Relaxed structures: ScAlN2

A uniaxial stress strained ScAlN2 along [110]. Positive strain is tensile. Indices refer to the conventional cell of the ordered crystal (P4/mmm). On the cubic axes of the simpler crystal in which Al and Sc aren't told apart, [110] is of the type <100>. The atoms and the rest of the lattice relaxed, so that the only stress is the imposed one.

ScAlN2 (P4/mmm), +1.2% uniaxial strain along [110], relaxed in PBEsol (Quantum ESPRESSO):
{"group": "Cmmm", "cell": {"a": 4.28, "b": 4.342, "c": 4.298}, "sites": [["Al", "2d", 0, 0, 0.5], ["N", "2a", 0, 0, 0], ["N", "2c", 0, 0.5, 0.5], ["Sc", "2b", 0, 0.5, 0]]}

ScAlN2 (P4/mmm), +1.2% uniaxial strain along [110], relaxed in PBE (VASP):
{"group": "Cmmm", "cell": {"a": 4.319, "b": 4.383, "c": 4.337}, "sites": [["Al", "2d", 0, 0, 0.5], ["N", "2a", 0, 0, 0], ["N", "2c", 0, 0.5, 0.5], ["Sc", "2b", 0, 0.5, 0]]}

ScAlN2 (P4/mmm), +1.2% uniaxial strain along [110], relaxed in LDA (CP2K):
{"group": "Cmmm", "cell": {"a": 4.245, "b": 4.307, "c": 4.262}, "sites": [["Al", "2d", 0, 0, 0.5], ["N", "2a", 0, 0, 0], ["N", "2c", 0, 0.5, 0.5], ["Sc", "2b", 0, 0.5, 0]]}

ScAlN2 (P4/mmm), +2.4% uniaxial strain along [110], relaxed in PBEsol (Quantum ESPRESSO):
{"group": "Cmmm", "cell": {"a": 4.27, "b": 4.394, "c": 4.285}, "sites": [["Al", "2d", 0, 0, 0.5], ["N", "2a", 0, 0, 0], ["N", "2c", 0, 0.5, 0.5], ["Sc", "2b", 0, 0.5, 0]]}

ScAlN2 (P4/mmm), +2.4% uniaxial strain along [110], relaxed in PBE (VASP):
{"group": "Cmmm", "cell": {"a": 4.309, "b": 4.435, "c": 4.324}, "sites": [["Al", "2d", 0, 0, 0.5], ["N", "2a", 0, 0, 0], ["N", "2c", 0, 0.5, 0.5], ["Sc", "2b", 0, 0.5, 0]]}

ScAlN2 (P4/mmm), +2.4% uniaxial strain along [110], relaxed in LDA (CP2K):
{"group": "Cmmm", "cell": {"a": 4.235, "b": 4.358, "c": 4.249}, "sites": [["Al", "2d", 0, 0, 0.5], ["N", "2a", 0, 0, 0], ["N", "2c", 0, 0.5, 0.5], ["Sc", "2b", 0, 0.5, 0]]}

ScAlN2 (P4/mmm), +3.6% uniaxial strain along [110], relaxed in PBEsol (Quantum ESPRESSO):
{"group": "Cmmm", "cell": {"a": 4.26, "b": 4.445, "c": 4.274}, "sites": [["Al", "2d", 0, 0, 0.5], ["N", "2a", 0, 0, 0], ["N", "2c", 0, 0.5, 0.5], ["Sc", "2b", 0, 0.5, 0]]}

ScAlN2 (P4/mmm), +3.6% uniaxial strain along [110], relaxed in PBE (VASP):
{"group": "Cmmm", "cell": {"a": 4.299, "b": 4.487, "c": 4.312}, "sites": [["Al", "2d", 0, 0, 0.5], ["N", "2a", 0, 0, 0], ["N", "2c", 0, 0.5, 0.5], ["Sc", "2b", 0, 0.5, 0]]}

ScAlN2 (P4/mmm), +3.6% uniaxial strain along [110], relaxed in LDA (CP2K):
{"group": "Cmmm", "cell": {"a": 4.226, "b": 4.409, "c": 4.238}, "sites": [["Al", "2d", 0, 0, 0.5], ["N", "2a", 0, 0, 0], ["N", "2c", 0, 0.5, 0.5], ["Sc", "2b", 0, 0.5, 0]]}

ScAlN2 (P4/mmm), +3.6% uniaxial strain along [110], other dimensions held, relaxed in PBEsol (Quantum ESPRESSO):
{"group": "Cmmm", "cell": {"a": 4.291, "b": 4.445, "c": 4.31}, "sites": [["Al", "2d", 0, 0, 0.5], ["N", "2a", 0, 0, 0], ["N", "2c", 0, 0.5, 0.5], ["Sc", "2b", 0, 0.5, 0]]}

ScAlN2 (P4/mmm), +3.6% uniaxial strain along [110], other dimensions held, relaxed in PBE (VASP):
{"group": "Cmmm", "cell": {"a": 4.331, "b": 4.487, "c": 4.351}, "sites": [["Al", "2d", 0, 0, 0.5], ["N", "2a", 0, 0, 0], ["N", "2c", 0, 0.5, 0.5], ["Sc", "2b", 0, 0.5, 0]]}

ScAlN2 (P4/mmm), +3.6% uniaxial strain along [110], other dimensions held, relaxed in LDA (CP2K):
{"group": "Cmmm", "cell": {"a": 4.256, "b": 4.409, "c": 4.275}, "sites": [["Al", "2d", 0, 0, 0.5], ["N", "2a", 0, 0, 0], ["N", "2c", 0, 0.5, 0.5], ["Sc", "2b", 0, 0.5, 0]]}
